Relaxed structures: Lu2Si2O7

One point defect at a time was put into Lu2Si2O7: O vacancy (site 2 of 4); Si vacancy. The perfect cell has 44 atoms. Its lattice was held, and the atoms relaxed.

A neutral Si vacancy in Lu2Si2O7 (P41212), 44-atom cell, spin-polarized, relaxed in HSE06:
43
Lattice="6.5714 0 0 0 6.5714 0 0 0 11.9769" pbc="T T T"
O 2.008 2.102 0.011
O 1.947 5.734 0.505
O 6.288 4.353 0.944
Lu 4.16 5.627 1.347
Si 2.659 2.282 1.52
O 3.736 3.483 1.467
Si 0.665 5.581 1.484
O 6.148 0.196 1.571
Lu 5.783 2.324 1.666
O 3.638 1.089 2.134
O 1.323 2.376 2.434
O 1.288 5.393 3.001
O 4.247 5.268 3.597
O 5.523 2.907 3.914
Lu 4.29 0.785 4.368
O 3.15 2.809 4.511
Si 4.328 3.913 4.469
Si 1.056 5.914 4.538
O 6.429 0.43 4.566
Lu 1.032 2.468 4.584
O 2.252 0.33 5.133
O 0.954 4.555 5.417
O 4.522 4.47 6.001
O 4.602 0.903 6.635
O 0.436 2.162 6.829
Lu 2.495 0.933 7.387
Si 6.021 0.975 7.361
O 2.85 3.061 7.478
Si 3.953 4.245 7.522
O 0.475 6.341 7.539
Lu 0.844 4.215 7.612
O 2.969 5.454 8.086
O 5.317 4.151 8.383
O 5.585 1.406 8.998
O 2.265 1.185 9.578
O 0.99 3.637 9.915
O 6.161 0.742 9.971
O 3.389 3.587 10.248
Si 2.175 2.57 10.427
Lu 2.588 5.677 10.406
Lu 5.452 3.933 10.608
O 4.452 5.718 11.204
O 5.13 2.065 11.616

A neutral Si vacancy in Lu2Si2O7 (P41212), 44-atom cell, spin-polarized, relaxed in PBEsol:
43
Lattice="6.5484 0 0 0 6.5484 0 0 0 11.9371" pbc="T T T"
O 2.025 2.078 0.002
O 1.933 5.722 0.496
O 6.229 4.36 0.931
Lu 4.134 5.609 1.35
Si 2.628 2.287 1.523
O 3.706 3.497 1.491
Si 0.651 5.569 1.493
O 6.092 0.197 1.634
Lu 5.724 2.309 1.586
O 3.624 1.087 2.117
O 1.271 2.362 2.419
O 1.298 5.356 3.003
O 4.233 5.272 3.584
O 5.499 2.878 3.895
Lu 4.277 0.804 4.321
Si 4.307 3.902 4.447
O 3.114 2.798 4.482
Si 1.056 5.877 4.546
O 6.394 0.417 4.617
Lu 1.01 2.442 4.558
O 2.255 0.336 5.122
O 0.961 4.507 5.422
O 4.525 4.447 5.99
O 4.554 0.9 6.573
O 0.444 2.145 6.815
Si 5.987 0.942 7.283
Lu 2.477 0.92 7.351
O 2.845 3.028 7.479
Si 3.961 4.215 7.518
O 0.473 6.295 7.54
Lu 0.865 4.182 7.6
O 2.969 5.438 8.071
O 5.338 4.115 8.377
O 5.427 1.354 8.928
O 2.215 1.166 9.534
O 1.029 3.689 9.876
O 5.999 0.784 9.96
O 3.429 3.571 10.216
Si 2.185 2.568 10.384
Lu 2.573 5.647 10.366
Lu 5.479 3.955 10.604
O 4.433 5.754 11.166
O 5.431 2.091 11.491

A neutral Si vacancy in Lu2Si2O7 (P41212), 44-atom cell, spin-polarized, relaxed in r2SCAN:
43
Lattice="6.5558 0 0 0 6.5558 0 0 0 11.9526" pbc="T T T"
O 2.004 2.087 0.009
O 1.95 5.722 0.496
O 6.272 4.342 0.929
Lu 4.153 5.616 1.341
Si 2.644 2.28 1.518
O 3.716 3.488 1.47
Si 0.669 5.561 1.48
O 6.133 0.189 1.586
Lu 5.76 2.307 1.626
O 3.63 1.086 2.125
O 1.306 2.364 2.43
O 1.297 5.363 2.996
O 4.239 5.267 3.58
O 5.51 2.899 3.9
Lu 4.283 0.793 4.347
O 3.133 2.809 4.496
Si 4.317 3.911 4.453
Si 1.057 5.89 4.531
O 6.411 0.42 4.567
Lu 1.021 2.457 4.572
O 2.252 0.326 5.126
O 0.952 4.535 5.418
O 4.519 4.468 5.986
O 4.581 0.902 6.616
O 0.431 2.151 6.826
Lu 2.482 0.929 7.364
Si 5.995 0.968 7.352
O 2.849 3.047 7.464
Si 3.953 4.233 7.506
Lu 0.849 4.199 7.606
O 0.461 6.319 7.562
O 2.968 5.445 8.07
O 5.315 4.128 8.371
O 5.507 1.407 8.988
O 2.243 1.178 9.551
O 0.994 3.637 9.886
O 6.087 0.777 9.996
O 3.391 3.579 10.232
Si 2.172 2.564 10.406
Lu 2.587 5.665 10.377
Lu 5.455 3.918 10.601
O 4.455 5.733 11.167
O 5.223 2.061 11.56
